Relaxed structures: In3GaTeS3

Biaxial strain was applied to In3GaTeS3 in the (001) plane. Positive strain is tensile. Indices refer to the conventional cell of the ordered crystal (Pm). The atoms and the rest of the lattice relaxed, so that the only stress is the imposed one.

In3GaTeS3 (Pm), relaxed in PBEsol (VASP):
{"group": "Pm", "cell": {"a": 4.578, "b": 3.976, "c": 10.704, "beta": 90.8}, "sites": [["Ga", "1b", 0.6366, 0.5, 0.3673], ["In", "1a", 0.1178, 0, 0.1276], ["In", "1a", 0.8527, 0, 0.894], ["In", "1b", 0.4685, 0.5, 0.607], ["S", "1a", 0.9358, 0, 0.3477], ["S", "1b", 0.4632, 0.5, 0.1627], ["S", "1b", 0.5102, 0.5, 0.8506], ["Te", "1a", 0.0152, 0, 0.643]]}

In3GaTeS3 (Pm), -1% biaxial strain in the (001) plane, relaxed in r2SCAN (VASP):
{"group": "Pm", "cell": {"a": 4.833, "b": 3.962, "c": 10.728, "beta": 90.77}, "sites": [["Ga", "1b", 0.6333, 0.5, 0.369], ["In", "1a", 0.1171, 0, 0.1278], ["In", "1a", 0.8646, 0, 0.893], ["In", "1b", 0.4567, 0.5, 0.6069], ["S", "1a", 0.9101, 0, 0.3417], ["S", "1b", 0.4391, 0.5, 0.1692], ["S", "1b", 0.5423, 0.5, 0.8476], ["Te", "1a", 0.0369, 0, 0.6448]]}

In3GaTeS3 (Pm), -1% biaxial strain in the (001) plane, relaxed in PBEsol (VASP):
{"group": "Pm", "cell": {"a": 4.532, "b": 3.936, "c": 10.75, "beta": 90.77}, "sites": [["Ga", "1b", 0.6364, 0.5, 0.3668], ["In", "1a", 0.1155, 0, 0.1275], ["In", "1a", 0.8503, 0, 0.8947], ["In", "1b", 0.4728, 0.5, 0.6061], ["S", "1a", 0.9432, 0, 0.3486], ["S", "1b", 0.469, 0.5, 0.1619], ["S", "1b", 0.5018, 0.5, 0.8506], ["Te", "1a", 0.011, 0, 0.6439]]}

In3GaTeS3 (Pm), -0.5% biaxial strain in the (001) plane, relaxed in r2SCAN (VASP):
{"group": "Pm", "cell": {"a": 4.858, "b": 3.982, "c": 10.708, "beta": 90.78}, "sites": [["Ga", "1b", 0.6327, 0.5, 0.3691], ["In", "1a", 0.1172, 0, 0.1281], ["In", "1a", 0.8661, 0, 0.8926], ["In", "1b", 0.4555, 0.5, 0.6073], ["S", "1a", 0.9058, 0, 0.3411], ["S", "1b", 0.4354, 0.5, 0.1698], ["S", "1b", 0.5469, 0.5, 0.8474], ["Te", "1a", 0.0404, 0, 0.6445]]}

In3GaTeS3 (Pm), -0.5% biaxial strain in the (001) plane, relaxed in PBEsol (VASP):
{"group": "Pm", "cell": {"a": 4.555, "b": 3.956, "c": 10.727, "beta": 90.78}, "sites": [["Ga", "1b", 0.6365, 0.5, 0.3671], ["In", "1a", 0.1167, 0, 0.1275], ["In", "1a", 0.8517, 0, 0.8943], ["In", "1b", 0.4705, 0.5, 0.6066], ["S", "1a", 0.9395, 0, 0.3482], ["S", "1b", 0.4661, 0.5, 0.1623], ["S", "1b", 0.5061, 0.5, 0.8506], ["Te", "1a", 0.013, 0, 0.6434]]}

In3GaTeS3 (Pm), +0.5% biaxial strain in the (001) plane, relaxed in r2SCAN (VASP):
{"group": "Pm", "cell": {"a": 4.906, "b": 4.022, "c": 10.67, "beta": 90.82}, "sites": [["Ga", "1b", 0.631, 0.5, 0.3694], ["In", "1a", 0.1167, 0, 0.1288], ["In", "1a", 0.8697, 0, 0.8919], ["In", "1b", 0.454, 0.5, 0.608], ["S", "1a", 0.8966, 0, 0.3399], ["S", "1b", 0.4275, 0.5, 0.171], ["S", "1b", 0.5566, 0.5, 0.847], ["Te", "1a", 0.048, 0, 0.644]]}

In3GaTeS3 (Pm), +0.5% biaxial strain in the (001) plane, relaxed in PBEsol (VASP):
{"group": "Pm", "cell": {"a": 4.6, "b": 3.996, "c": 10.682, "beta": 90.81}, "sites": [["Ga", "1b", 0.6366, 0.5, 0.3675], ["In", "1a", 0.1187, 0, 0.1278], ["In", "1a", 0.8539, 0, 0.8937], ["In", "1b", 0.4664, 0.5, 0.6074], ["S", "1a", 0.9322, 0, 0.3473], ["S", "1b", 0.4603, 0.5, 0.1631], ["S", "1b", 0.5145, 0.5, 0.8506], ["Te", "1a", 0.0175, 0, 0.6427]]}

In3GaTeS3 (Pm), +1% biaxial strain in the (001) plane, relaxed in r2SCAN (VASP):
{"group": "Pm", "cell": {"a": 4.931, "b": 4.042, "c": 10.654, "beta": 90.84}, "sites": [["Ga", "1b", 0.6291, 0.5, 0.3696], ["In", "1a", 0.116, 0, 0.1293], ["In", "1a", 0.8724, 0, 0.8914], ["In", "1b", 0.454, 0.5, 0.6086], ["S", "1a", 0.8912, 0, 0.3391], ["S", "1b", 0.4232, 0.5, 0.1717], ["S", "1b", 0.5621, 0.5, 0.8468], ["Te", "1a", 0.052, 0, 0.6436]]}

In3GaTeS3 (Pm), +1% biaxial strain in the (001) plane, relaxed in PBEsol (VASP):
{"group": "Pm", "cell": {"a": 4.623, "b": 4.016, "c": 10.662, "beta": 90.84}, "sites": [["Ga", "1b", 0.6365, 0.5, 0.3678], ["In", "1a", 0.1193, 0, 0.1279], ["In", "1a", 0.8553, 0, 0.8933], ["In", "1b", 0.4644, 0.5, 0.6077], ["S", "1a", 0.9283, 0, 0.3468], ["S", "1b", 0.457, 0.5, 0.1636], ["S", "1b", 0.5191, 0.5, 0.8506], ["Te", "1a", 0.0201, 0, 0.6423]]}

In3GaTeS3 (Pm), +1% biaxial strain in the (001) plane, other dimensions held, relaxed in r2SCAN (VASP):
{"group": "Pm", "cell": {"a": 4.931, "b": 4.042, "c": 10.689, "beta": 90.82}, "sites": [["Ga", "1b", 0.6284, 0.5, 0.3695], ["In", "1a", 0.1149, 0, 0.1294], ["In", "1a", 0.8732, 0, 0.8912], ["In", "1b", 0.4549, 0.5, 0.6085], ["S", "1a", 0.8906, 0, 0.339], ["S", "1b", 0.4222, 0.5, 0.1721], ["S", "1b", 0.563, 0.5, 0.8464], ["Te", "1a", 0.0527, 0, 0.6438]]}

In3GaTeS3 (Pm), +1% biaxial strain in the (001) plane, other dimensions held, relaxed in PBEsol (VASP):
{"group": "Pm", "cell": {"a": 4.623, "b": 4.016, "c": 10.704, "beta": 90.8}, "sites": [["Ga", "1b", 0.6356, 0.5, 0.3677], ["In", "1a", 0.1177, 0, 0.1281], ["In", "1a", 0.8564, 0, 0.8932], ["In", "1b", 0.466, 0.5, 0.6077], ["S", "1a", 0.9274, 0, 0.3466], ["S", "1b", 0.4556, 0.5, 0.1641], ["S", "1b", 0.5202, 0.5, 0.8501], ["Te", "1a", 0.021, 0, 0.6425]]}
